Relaxed structures: NbCoPb

The amount of Fe in strained NbCoPb was varied, by putting it in place of one Co atom in cells of 24 and 12 atoms. In each cell the atoms and the lattice normal to the strained plane relaxed.

NbCoPb (Imm2), under +3% of biaxial strain in the (110) plane, relaxed in PBEsol (VASP):
{"group": "Imm2", "cell": {"a": 4.106, "b": 4.353, "c": 6.157}, "sites": [["Co", "2b", 0, 0.5, 0.2445], ["Nb", "2a", 0, 0, 0.5004], ["Pb", "2a", 0, 0, 0.0051]]}

Fe substituting for Co in NbCoPb (Imm2), under +3% of biaxial strain in the (110) plane, 12.5% Fe, spin-polarized, relaxed in PBEsol (VASP):
{"group": "Imm2", "cell": {"a": 8.215, "b": 8.707, "c": 12.313}, "sites": [["Co", "2a", 0, 0, 0.3777], ["Co", "2a", 0, 0, 0.8783], ["Co", "2b", 0, 0.5, 0.3776], ["Co", "8e", 0.2496, 0.2496, 0.1277], ["Fe", "2b", 0, 0.5, 0.8779], ["Nb", "4c", 0.249, 0, 0.0002], ["Nb", "4c", 0.2498, 0, 0.4996], ["Nb", "4d", 0, 0.2495, 0.2496], ["Nb", "4d", 0, 0.2502, 0.75], ["Pb", "4c", 0.2497, 0.5, 0.7474], ["Pb", "4c", 0.2499, 0, 0.7474], ["Pb", "4d", 0, 0.2506, 0.4973], ["Pb", "4d", 0, 0.2506, 0.9971]]}

Fe substituting for Co in NbCoPb (Imm2), under +3% of biaxial strain in the (110) plane, 25% Fe, spin-polarized, relaxed in PBEsol (VASP):
12
Lattice="0 -4.3533 -4.1159 0 4.3533 -4.1159 6.1565 0 4.1159" pbc="T T T"
Nb 0.008 -2.177 -6.157
Co 1.571 0 -6.174
Nb 3.07 0.001 -4.116
Pb 6.117 -0.015 -4.116
Nb 0.008 -2.177 -2.075
Pb 3.052 -2.177 -2.056
Co 1.571 0 -2.058
Pb 3.052 2.177 -2.06
Co 4.658 -2.177 0
Nb 3.07 -0.001 0
Pb 6.117 0.015 0
Fe 4.644 2.177 0
